Relaxed structures: Hf2ZrIr6Pt3

Biaxial strain was applied to Hf2ZrIr6Pt3 in the (001) plane. Positive strain is tensile. Indices refer to the conventional cell of the ordered crystal (C2/m). On the tetragonal axes of the simpler crystal in which Hf and Zr aren't told apart, (001) is of the type {111}. The atoms and the rest of the lattice relaxed, so that the only stress is the imposed one.

Hf2ZrIr6Pt3 (C2/m), relaxed in AM05 (VASP):
{"group": "C2/m", "cell": {"a": 9.573, "b": 5.591, "c": 6.809, "beta": 90.97}, "sites": [["Hf", "4i", 0.1668, 0, 0.1676], ["Ir", "4f", 0.25, 0.25, 0.5], ["Ir", "8j", 0.0834, 0.2494, 0.8342], ["Pt", "2c", 0, 0, 0.5], ["Pt", "4i", 0.1669, 0.5, 0.166], ["Zr", "2d", 0, 0.5, 0.5]]}

Hf2ZrIr6Pt3 (C2/m), relaxed in MS-B86bl (VASP):
{"group": "C2/m", "cell": {"a": 9.594, "b": 5.603, "c": 6.824, "beta": 90.96}, "sites": [["Hf", "4i", 0.1668, 0, 0.1678], ["Ir", "4f", 0.25, 0.25, 0.5], ["Ir", "8j", 0.0834, 0.2493, 0.8344], ["Pt", "2c", 0, 0, 0.5], ["Pt", "4i", 0.167, 0.5, 0.1658], ["Zr", "2d", 0, 0.5, 0.5]]}

Hf2ZrIr6Pt3 (C2/m), relaxed in HSE06 (our DFT code):
{"group": "C2/m", "cell": {"a": 9.601, "b": 5.627, "c": 6.843, "beta": 91.23}, "sites": [["Hf", "4i", 0.1667, 0.5, 0.6673], ["Ir", "4e", 0.25, 0.25, 0], ["Ir", "8j", 0.0833, 0.2502, 0.3337], ["Pt", "2b", 0, 0.5, 0], ["Pt", "4i", 0.1668, 0, 0.6663], ["Zr", "2a", 0, 0, 0]]}

Hf2ZrIr6Pt3 (C2/m), relaxed in HSEsol (our DFT code):
{"group": "C2/m", "cell": {"a": 9.536, "b": 5.589, "c": 6.797, "beta": 91.22}, "sites": [["Hf", "4i", 0.1668, 0, 0.1674], ["Ir", "4f", 0.25, 0.25, 0.5], ["Ir", "8j", 0.0834, 0.2497, 0.8337], ["Pt", "2c", 0, 0, 0.5], ["Pt", "4i", 0.1668, 0.5, 0.1663], ["Zr", "2d", 0, 0.5, 0.5]]}

Hf2ZrIr6Pt3 (C2/m), relaxed in LDA (SIESTA):
{"group": "C2/m", "cell": {"a": 9.518, "b": 5.568, "c": 6.776, "beta": 91.09}, "sites": [["Hf", "4i", 0.1668, 0, 0.1678], ["Ir", "4f", 0.25, 0.25, 0.5], ["Ir", "8j", 0.0834, 0.2493, 0.8344], ["Pt", "2c", 0, 0, 0.5], ["Pt", "4i", 0.167, 0.5, 0.1658], ["Zr", "2d", 0, 0.5, 0.5]]}

Hf2ZrIr6Pt3 (C2/m), -1.5% biaxial strain in the (001) plane, relaxed in r2SCAN (our DFT code):
{"group": "C2/m", "cell": {"a": 9.501, "b": 5.555, "c": 6.918, "beta": 91.03}, "sites": [["Hf", "4i", 0.1668, 0.5, 0.6676], ["Ir", "4e", 0.25, 0.25, 0], ["Ir", "8j", 0.0834, 0.2505, 0.3341], ["Pt", "2b", 0, 0.5, 0], ["Pt", "4i", 0.1669, 0, 0.666], ["Zr", "2a", 0, 0, 0]]}

Hf2ZrIr6Pt3 (C2/m), -1.5% biaxial strain in the (001) plane, relaxed in PBEsol (our DFT code):
{"group": "C2/m", "cell": {"a": 9.458, "b": 5.522, "c": 6.882, "beta": 90.94}, "sites": [["Hf", "4i", 0.1667, 0.5, 0.6674], ["Ir", "4e", 0.25, 0.25, 0], ["Ir", "8j", 0.0834, 0.2503, 0.3339], ["Pt", "2b", 0, 0.5, 0], ["Pt", "4i", 0.1668, 0, 0.6662], ["Zr", "2a", 0, 0, 0]]}

Hf2ZrIr6Pt3 (C2/m), -1.5% biaxial strain in the (001) plane, relaxed in MS-B86bl (VASP):
{"group": "C2/m", "cell": {"a": 9.45, "b": 5.519, "c": 6.875, "beta": 90.95}, "sites": [["Hf", "4i", 0.1668, 0.5, 0.6678], ["Ir", "4e", 0.25, 0.25, 0], ["Ir", "8j", 0.0834, 0.2506, 0.3344], ["Pt", "2b", 0, 0.5, 0], ["Pt", "4i", 0.167, 0, 0.6658], ["Zr", "2a", 0, 0, 0]]}

Hf2ZrIr6Pt3 (C2/m), -1.5% biaxial strain in the (001) plane, relaxed in HSE06 (our DFT code):
{"group": "C2/m", "cell": {"a": 9.457, "b": 5.543, "c": 6.894, "beta": 91.21}, "sites": [["Hf", "4i", 0.1667, 0, 0.1673], ["Ir", "4f", 0.25, 0.25, 0.5], ["Ir", "8j", 0.0834, 0.2498, 0.8337], ["Pt", "2c", 0, 0, 0.5], ["Pt", "4i", 0.1668, 0.5, 0.1663], ["Zr", "2d", 0, 0.5, 0.5]]}

Hf2ZrIr6Pt3 (C2/m), -1.5% biaxial strain in the (001) plane, relaxed in HSEsol (our DFT code):
{"group": "C2/m", "cell": {"a": 9.394, "b": 5.505, "c": 6.847, "beta": 91.2}, "sites": [["Hf", "4i", 0.1667, 0, 0.1674], ["Ir", "4f", 0.25, 0.25, 0.5], ["Ir", "8j", 0.0834, 0.2497, 0.8338], ["Pt", "2c", 0, 0, 0.5], ["Pt", "4i", 0.1668, 0.5, 0.1663], ["Zr", "2d", 0, 0.5, 0.5]]}

Hf2ZrIr6Pt3 (C2/m), -0.75% biaxial strain in the (001) plane, relaxed in r2SCAN (our DFT code):
{"group": "C2/m", "cell": {"a": 9.573, "b": 5.597, "c": 6.891, "beta": 91.04}, "sites": [["Hf", "4i", 0.1668, 0, 0.1675], ["Ir", "4f", 0.25, 0.25, 0.5], ["Ir", "8j", 0.0834, 0.2495, 0.8341], ["Pt", "2c", 0, 0, 0.5], ["Pt", "4i", 0.1669, 0.5, 0.166], ["Zr", "2d", 0, 0.5, 0.5]]}

Hf2ZrIr6Pt3 (C2/m), -0.75% biaxial strain in the (001) plane, relaxed in PBEsol (our DFT code):
{"group": "C2/m", "cell": {"a": 9.53, "b": 5.565, "c": 6.855, "beta": 90.94}, "sites": [["Hf", "4i", 0.1667, 0.5, 0.6674], ["Ir", "4e", 0.25, 0.25, 0], ["Ir", "8j", 0.0834, 0.2503, 0.3339], ["Pt", "2b", 0, 0.5, 0], ["Pt", "4i", 0.1668, 0, 0.6662], ["Zr", "2a", 0, 0, 0]]}

Hf2ZrIr6Pt3 (C2/m), -0.75% biaxial strain in the (001) plane, relaxed in MS-B86bl (VASP):
{"group": "C2/m", "cell": {"a": 9.522, "b": 5.561, "c": 6.85, "beta": 90.96}, "sites": [["Hf", "4i", 0.1668, 0, 0.1678], ["Ir", "4f", 0.25, 0.25, 0.5], ["Ir", "8j", 0.0834, 0.2493, 0.8344], ["Pt", "2c", 0, 0, 0.5], ["Pt", "4i", 0.167, 0.5, 0.1658], ["Zr", "2d", 0, 0.5, 0.5]]}

Hf2ZrIr6Pt3 (C2/m), -0.75% biaxial strain in the (001) plane, relaxed in HSE06 (our DFT code):
{"group": "C2/m", "cell": {"a": 9.529, "b": 5.585, "c": 6.868, "beta": 91.22}, "sites": [["Hf", "4i", 0.1667, 0, 0.1673], ["Ir", "4f", 0.25, 0.25, 0.5], ["Ir", "8j", 0.0833, 0.2498, 0.8337], ["Pt", "2c", 0, 0, 0.5], ["Pt", "4i", 0.1668, 0.5, 0.1663], ["Zr", "2d", 0, 0.5, 0.5]]}

Hf2ZrIr6Pt3 (C2/m), -0.75% biaxial strain in the (001) plane, relaxed in HSEsol (our DFT code):
{"group": "C2/m", "cell": {"a": 9.465, "b": 5.547, "c": 6.822, "beta": 91.21}, "sites": [["Hf", "4i", 0.1668, 0.5, 0.6674], ["Ir", "4e", 0.25, 0.25, 0], ["Ir", "8j", 0.0834, 0.2503, 0.3337], ["Pt", "2b", 0, 0.5, 0], ["Pt", "4i", 0.1668, 0, 0.6663], ["Zr", "2a", 0, 0, 0]]}

Hf2ZrIr6Pt3 (C2/m), +0.75% biaxial strain in the (001) plane, relaxed in r2SCAN (our DFT code):
{"group": "C2/m", "cell": {"a": 9.718, "b": 5.681, "c": 6.837, "beta": 91.05}, "sites": [["Hf", "4i", 0.1668, 0.5, 0.6675], ["Ir", "4e", 0.25, 0.25, 0], ["Ir", "8j", 0.0834, 0.2506, 0.3341], ["Pt", "2b", 0, 0.5, 0], ["Pt", "4i", 0.1669, 0, 0.666], ["Zr", "2a", 0, 0, 0]]}

Hf2ZrIr6Pt3 (C2/m), +0.75% biaxial strain in the (001) plane, relaxed in PBEsol (our DFT code):
{"group": "C2/m", "cell": {"a": 9.674, "b": 5.649, "c": 6.802, "beta": 90.95}, "sites": [["Hf", "4i", 0.1667, 0, 0.1674], ["Ir", "4f", 0.25, 0.25, 0.5], ["Ir", "8j", 0.0834, 0.2496, 0.8339], ["Pt", "2c", 0, 0, 0.5], ["Pt", "4i", 0.1669, 0.5, 0.1662], ["Zr", "2d", 0, 0.5, 0.5]]}

Hf2ZrIr6Pt3 (C2/m), +0.75% biaxial strain in the (001) plane, relaxed in MS-B86bl (VASP):
{"group": "C2/m", "cell": {"a": 9.666, "b": 5.645, "c": 6.798, "beta": 90.97}, "sites": [["Hf", "4i", 0.1668, 0, 0.1678], ["Ir", "4f", 0.25, 0.25, 0.5], ["Ir", "8j", 0.0835, 0.2492, 0.8344], ["Pt", "2c", 0, 0, 0.5], ["Pt", "4i", 0.1671, 0.5, 0.1657], ["Zr", "2d", 0, 0.5, 0.5]]}

Hf2ZrIr6Pt3 (C2/m), +0.75% biaxial strain in the (001) plane, relaxed in HSE06 (our DFT code):
{"group": "C2/m", "cell": {"a": 9.673, "b": 5.669, "c": 6.817, "beta": 91.24}, "sites": [["Hf", "4i", 0.1667, 0, 0.1673], ["Ir", "4f", 0.25, 0.25, 0.5], ["Ir", "8j", 0.0833, 0.2497, 0.8337], ["Pt", "2c", 0, 0, 0.5], ["Pt", "4i", 0.1668, 0.5, 0.1663], ["Zr", "2d", 0, 0.5, 0.5]]}

Hf2ZrIr6Pt3 (C2/m), +0.75% biaxial strain in the (001) plane, relaxed in HSEsol (our DFT code):
{"group": "C2/m", "cell": {"a": 9.608, "b": 5.631, "c": 6.771, "beta": 91.23}, "sites": [["Hf", "4i", 0.1667, 0.5, 0.6674], ["Ir", "4e", 0.25, 0.25, 0], ["Ir", "8j", 0.0834, 0.2503, 0.3337], ["Pt", "2b", 0, 0.5, 0], ["Pt", "4i", 0.1668, 0, 0.6663], ["Zr", "2a", 0, 0, 0]]}

Hf2ZrIr6Pt3 (C2/m), +1.5% biaxial strain in the (001) plane, relaxed in r2SCAN (our DFT code):
{"group": "C2/m", "cell": {"a": 9.79, "b": 5.724, "c": 6.81, "beta": 91.05}, "sites": [["Hf", "4i", 0.1668, 0, 0.1675], ["Ir", "4f", 0.25, 0.25, 0.5], ["Ir", "8j", 0.0834, 0.2494, 0.8341], ["Pt", "2c", 0, 0, 0.5], ["Pt", "4i", 0.167, 0.5, 0.166], ["Zr", "2d", 0, 0.5, 0.5]]}

Hf2ZrIr6Pt3 (C2/m), +1.5% biaxial strain in the (001) plane, relaxed in PBEsol (our DFT code):
{"group": "C2/m", "cell": {"a": 9.746, "b": 5.691, "c": 6.775, "beta": 90.95}, "sites": [["Hf", "4i", 0.1667, 0, 0.1674], ["Ir", "4f", 0.25, 0.25, 0.5], ["Ir", "8j", 0.0834, 0.2496, 0.8339], ["Pt", "2c", 0, 0, 0.5], ["Pt", "4i", 0.1669, 0.5, 0.1662], ["Zr", "2d", 0, 0.5, 0.5]]}

Hf2ZrIr6Pt3 (C2/m), +1.5% biaxial strain in the (001) plane, relaxed in AM05 (VASP):
{"group": "C2/m", "cell": {"a": 9.717, "b": 5.675, "c": 6.757, "beta": 90.98}, "sites": [["Hf", "4i", 0.1668, 0, 0.1676], ["Ir", "4f", 0.25, 0.25, 0.5], ["Ir", "8j", 0.0834, 0.2493, 0.8342], ["Pt", "2c", 0, 0, 0.5], ["Pt", "4i", 0.167, 0.5, 0.1659], ["Zr", "2d", 0, 0.5, 0.5]]}

Hf2ZrIr6Pt3 (C2/m), +1.5% biaxial strain in the (001) plane, relaxed in MS-B86bl (VASP):
{"group": "C2/m", "cell": {"a": 9.738, "b": 5.687, "c": 6.772, "beta": 90.98}, "sites": [["Hf", "4i", 0.1668, 0, 0.1678], ["Ir", "4f", 0.25, 0.25, 0.5], ["Ir", "8j", 0.0835, 0.2491, 0.8344], ["Pt", "2c", 0, 0, 0.5], ["Pt", "4i", 0.1671, 0.5, 0.1657], ["Zr", "2d", 0, 0.5, 0.5]]}

Hf2ZrIr6Pt3 (C2/m), +1.5% biaxial strain in the (001) plane, relaxed in HSE06 (our DFT code):
{"group": "C2/m", "cell": {"a": 9.745, "b": 5.712, "c": 6.791, "beta": 91.25}, "sites": [["Hf", "4i", 0.1667, 0, 0.1673], ["Ir", "4f", 0.25, 0.25, 0.5], ["Ir", "8j", 0.0833, 0.2497, 0.8337], ["Pt", "2c", 0, 0, 0.5], ["Pt", "4i", 0.1668, 0.5, 0.1663], ["Zr", "2d", 0, 0.5, 0.5]]}

Hf2ZrIr6Pt3 (C2/m), +1.5% biaxial strain in the (001) plane, relaxed in HSEsol (our DFT code):
{"group": "C2/m", "cell": {"a": 9.68, "b": 5.673, "c": 6.745, "beta": 91.24}, "sites": [["Hf", "4i", 0.1667, 0, 0.1674], ["Ir", "4f", 0.25, 0.25, 0.5], ["Ir", "8j", 0.0834, 0.2497, 0.8337], ["Pt", "2c", 0, 0, 0.5], ["Pt", "4i", 0.1668, 0.5, 0.1663], ["Zr", "2d", 0, 0.5, 0.5]]}

Hf2ZrIr6Pt3 (C2/m), +1.5% biaxial strain in the (001) plane, relaxed in LDA (SIESTA):
{"group": "C2/m", "cell": {"a": 9.661, "b": 5.651, "c": 6.721, "beta": 91.11}, "sites": [["Hf", "4i", 0.1668, 0.5, 0.6678], ["Ir", "4e", 0.25, 0.25, 0], ["Ir", "8j", 0.0834, 0.2508, 0.3344], ["Pt", "2b", 0, 0.5, 0], ["Pt", "4i", 0.1671, 0, 0.6658], ["Zr", "2a", 0, 0, 0]]}

Hf2ZrIr6Pt3 (C2/m), +1.5% biaxial strain in the (001) plane, other dimensions held, relaxed in r2SCAN (our DFT code):
{"group": "C2/m", "cell": {"a": 9.79, "b": 5.724, "c": 6.864, "beta": 91.06}, "sites": [["Hf", "4i", 0.1668, 0, 0.1676], ["Ir", "4f", 0.25, 0.25, 0.5], ["Ir", "8j", 0.0834, 0.2494, 0.8342], ["Pt", "2c", 0, 0, 0.5], ["Pt", "4i", 0.167, 0.5, 0.166], ["Zr", "2d", 0, 0.5, 0.5]]}

Hf2ZrIr6Pt3 (C2/m), +1.5% biaxial strain in the (001) plane, other dimensions held, relaxed in PBEsol (our DFT code):
{"group": "C2/m", "cell": {"a": 9.746, "b": 5.691, "c": 6.828, "beta": 90.96}, "sites": [["Hf", "4i", 0.1668, 0, 0.1674], ["Ir", "4f", 0.25, 0.25, 0.5], ["Ir", "8j", 0.0834, 0.2496, 0.8339], ["Pt", "2c", 0, 0, 0.5], ["Pt", "4i", 0.1669, 0.5, 0.1662], ["Zr", "2d", 0, 0.5, 0.5]]}

Hf2ZrIr6Pt3 (C2/m), +1.5% biaxial strain in the (001) plane, other dimensions held, relaxed in MS-B86bl (VASP):
{"group": "C2/m", "cell": {"a": 9.738, "b": 5.687, "c": 6.824, "beta": 90.98}, "sites": [["Hf", "4i", 0.1668, 0, 0.1678], ["Ir", "4f", 0.25, 0.25, 0.5], ["Ir", "8j", 0.0835, 0.2491, 0.8345], ["Pt", "2c", 0, 0, 0.5], ["Pt", "4i", 0.1671, 0.5, 0.1657], ["Zr", "2d", 0, 0.5, 0.5]]}

Hf2ZrIr6Pt3 (C2/m), +1.5% biaxial strain in the (001) plane, other dimensions held, relaxed in HSE06 (our DFT code):
{"group": "C2/m", "cell": {"a": 9.745, "b": 5.712, "c": 6.843, "beta": 91.24}, "sites": [["Hf", "4i", 0.1667, 0.5, 0.6674], ["Ir", "4e", 0.25, 0.25, 0], ["Ir", "8j", 0.0833, 0.2503, 0.3337], ["Pt", "2b", 0, 0.5, 0], ["Pt", "4i", 0.1668, 0, 0.6663], ["Zr", "2a", 0, 0, 0]]}

Hf2ZrIr6Pt3 (C2/m), +1.5% biaxial strain in the (001) plane, other dimensions held, relaxed in HSEsol (our DFT code):
{"group": "C2/m", "cell": {"a": 9.68, "b": 5.673, "c": 6.797, "beta": 91.23}, "sites": [["Hf", "4i", 0.1668, 0, 0.1674], ["Ir", "4f", 0.25, 0.25, 0.5], ["Ir", "8j", 0.0834, 0.2497, 0.8338], ["Pt", "2c", 0, 0, 0.5], ["Pt", "4i", 0.1668, 0.5, 0.1663], ["Zr", "2d", 0, 0.5, 0.5]]}
